Relaxed structures: TiRu3O8

A uniaxial stress strained TiRu3O8 along [001]. Positive strain is tensile. Indices refer to the conventional cell of the ordered crystal (C2/m). On the tetragonal axes of the simpler crystal in which Ti and Ru aren't told apart, [001] is of the type <100>. The atoms and the rest of the lattice relaxed, so that the only stress is the imposed one.

TiRu3O8 (C2/m), relaxed in r2SCAN (VASP):
{"group": "C2/m", "cell": {"a": 9.063, "b": 6.107, "c": 4.549, "beta": 90.27}, "sites": [["O", "4i", 0.1503, 0.5, 0.8048], ["O", "4i", 0.1527, 0, 0.8027], ["O", "8j", 0.1, 0.2463, 0.302], ["Ru", "2d", 0, 0.5, 0.5], ["Ru", "4e", 0.25, 0.25, 0], ["Ti", "2c", 0, 0, 0.5]]}

TiRu3O8 (C2/m), relaxed in LDA (Quantum ESPRESSO):
{"group": "C2/m", "cell": {"a": 8.998, "b": 5.986, "c": 4.517, "beta": 90.38}, "sites": [["O", "4i", 0.1503, 0.5, 0.8047], ["O", "4i", 0.1528, 0, 0.8024], ["O", "8j", 0.1004, 0.2471, 0.3011], ["Ru", "2d", 0, 0.5, 0.5], ["Ru", "4e", 0.25, 0.25, 0], ["Ti", "2c", 0, 0, 0.5]]}

TiRu3O8 (C2/m), relaxed in optB88-vdW (SIESTA):
{"group": "C2/m", "cell": {"a": 9.111, "b": 6.149, "c": 4.584, "beta": 90.32}, "sites": [["O", "4i", 0.1501, 0.5, 0.8063], ["O", "4i", 0.1525, 0, 0.8026], ["O", "8j", 0.0999, 0.2454, 0.3033], ["Ru", "2d", 0, 0.5, 0.5], ["Ru", "4e", 0.25, 0.25, 0], ["Ti", "2c", 0, 0, 0.5]]}

TiRu3O8 (C2/m), -1% uniaxial strain along [001], relaxed in r2SCAN (VASP):
{"group": "C2/m", "cell": {"a": 9.123, "b": 6.118, "c": 4.503, "beta": 90.28}, "sites": [["O", "4i", 0.1519, 0.5, 0.8021], ["O", "4i", 0.1543, 0, 0.7998], ["O", "8j", 0.0984, 0.2464, 0.2992], ["Ru", "2d", 0, 0.5, 0.5], ["Ru", "4e", 0.25, 0.25, 0], ["Ti", "2c", 0, 0, 0.5]]}

TiRu3O8 (C2/m), -1% uniaxial strain along [001], relaxed in LDA (Quantum ESPRESSO):
{"group": "C2/m", "cell": {"a": 9.061, "b": 5.997, "c": 4.471, "beta": 90.39}, "sites": [["O", "4i", 0.1521, 0.5, 0.8015], ["O", "4i", 0.1547, 0, 0.799], ["O", "8j", 0.0985, 0.2472, 0.2978], ["Ru", "2d", 0, 0.5, 0.5], ["Ru", "4e", 0.25, 0.25, 0], ["Ti", "2c", 0, 0, 0.5]]}

TiRu3O8 (C2/m), -1% uniaxial strain along [001], relaxed in optB88-vdW (SIESTA):
{"group": "C2/m", "cell": {"a": 9.18, "b": 6.156, "c": 4.538, "beta": 90.33}, "sites": [["O", "4i", 0.1521, 0.5, 0.8026], ["O", "4i", 0.1545, 0, 0.7988], ["O", "8j", 0.0978, 0.2455, 0.2995], ["Ru", "2d", 0, 0.5, 0.5], ["Ru", "4e", 0.25, 0.25, 0], ["Ti", "2c", 0, 0, 0.5]]}

TiRu3O8 (C2/m), -2% uniaxial strain along [001], relaxed in r2SCAN (VASP):
{"group": "C2/m", "cell": {"a": 9.182, "b": 6.127, "c": 4.458, "beta": 90.28}, "sites": [["O", "4i", 0.1534, 0.5, 0.7993], ["O", "4i", 0.1558, 0, 0.7969], ["O", "8j", 0.0968, 0.2465, 0.2964], ["Ru", "2d", 0, 0.5, 0.5], ["Ru", "4e", 0.25, 0.25, 0], ["Ti", "2c", 0, 0, 0.5]]}

TiRu3O8 (C2/m), -2% uniaxial strain along [001], relaxed in LDA (Quantum ESPRESSO):
{"group": "C2/m", "cell": {"a": 9.121, "b": 6.006, "c": 4.426, "beta": 90.4}, "sites": [["O", "4i", 0.1538, 0.5, 0.7983], ["O", "4i", 0.1564, 0, 0.7956], ["O", "8j", 0.0967, 0.2473, 0.2945], ["Ru", "2d", 0, 0.5, 0.5], ["Ru", "4e", 0.25, 0.25, 0], ["Ti", "2c", 0, 0, 0.5]]}

TiRu3O8 (C2/m), -2% uniaxial strain along [001], relaxed in optB88-vdW (SIESTA):
{"group": "C2/m", "cell": {"a": 9.249, "b": 6.163, "c": 4.492, "beta": 90.33}, "sites": [["O", "4i", 0.1541, 0.5, 0.7987], ["O", "4i", 0.1566, 0, 0.7945], ["O", "8j", 0.0958, 0.2456, 0.2954], ["Ru", "2d", 0, 0.5, 0.5], ["Ru", "4e", 0.25, 0.25, 0], ["Ti", "2c", 0, 0, 0.5]]}

TiRu3O8 (C2/m), -3% uniaxial strain along [001], relaxed in r2SCAN (VASP):
{"group": "C2/m", "cell": {"a": 9.239, "b": 6.136, "c": 4.412, "beta": 90.29}, "sites": [["O", "4i", 0.1548, 0.5, 0.7965], ["O", "4i", 0.1571, 0, 0.7941], ["O", "8j", 0.0954, 0.2466, 0.2936], ["Ru", "2d", 0, 0.5, 0.5], ["Ru", "4e", 0.25, 0.25, 0], ["Ti", "2c", 0, 0, 0.5]]}

TiRu3O8 (C2/m), -3% uniaxial strain along [001], relaxed in LDA (Quantum ESPRESSO):
{"group": "C2/m", "cell": {"a": 9.18, "b": 6.015, "c": 4.381, "beta": 90.4}, "sites": [["O", "4i", 0.1556, 0.5, 0.7948], ["O", "4i", 0.1582, 0, 0.7921], ["O", "8j", 0.0949, 0.2473, 0.2909], ["Ru", "2d", 0, 0.5, 0.5], ["Ru", "4e", 0.25, 0.25, 0], ["Ti", "2c", 0, 0, 0.5]]}

TiRu3O8 (C2/m), -3% uniaxial strain along [001], relaxed in optB88-vdW (SIESTA):
{"group": "C2/m", "cell": {"a": 9.314, "b": 6.168, "c": 4.447, "beta": 90.33}, "sites": [["O", "4i", 0.156, 0.5, 0.7946], ["O", "4i", 0.1584, 0, 0.7907], ["O", "8j", 0.0938, 0.2457, 0.2914], ["Ru", "2d", 0, 0.5, 0.5], ["Ru", "4e", 0.25, 0.25, 0], ["Ti", "2c", 0, 0, 0.5]]}

TiRu3O8 (C2/m), -3% uniaxial strain along [001], other dimensions held, relaxed in r2SCAN (VASP):
{"group": "C2/m", "cell": {"a": 9.061, "b": 6.108, "c": 4.412, "beta": 90.27}, "sites": [["O", "4i", 0.1542, 0.5, 0.7986], ["O", "4i", 0.1565, 0, 0.7949], ["O", "8j", 0.0958, 0.2467, 0.2954], ["Ru", "2d", 0, 0.5, 0.5], ["Ru", "4e", 0.25, 0.25, 0], ["Ti", "2c", 0, 0, 0.5]]}

TiRu3O8 (C2/m), -3% uniaxial strain along [001], other dimensions held, relaxed in LDA (Quantum ESPRESSO):
{"group": "C2/m", "cell": {"a": 8.999, "b": 5.986, "c": 4.381, "beta": 90.37}, "sites": [["O", "4i", 0.1551, 0.5, 0.7965], ["O", "4i", 0.1579, 0, 0.7923], ["O", "8j", 0.0951, 0.2473, 0.2922], ["Ru", "2d", 0, 0.5, 0.5], ["Ru", "4e", 0.25, 0.25, 0], ["Ti", "2c", 0, 0, 0.5]]}

TiRu3O8 (C2/m), -3% uniaxial strain along [001], other dimensions held, relaxed in optB88-vdW (SIESTA):
{"group": "C2/m", "cell": {"a": 9.111, "b": 6.149, "c": 4.447, "beta": 90.31}, "sites": [["O", "4i", 0.1552, 0.5, 0.7974], ["O", "4i", 0.1577, 0, 0.7922], ["O", "8j", 0.0944, 0.2459, 0.2939], ["Ru", "2d", 0, 0.5, 0.5], ["Ru", "4e", 0.25, 0.25, 0], ["Ti", "2c", 0, 0, 0.5]]}
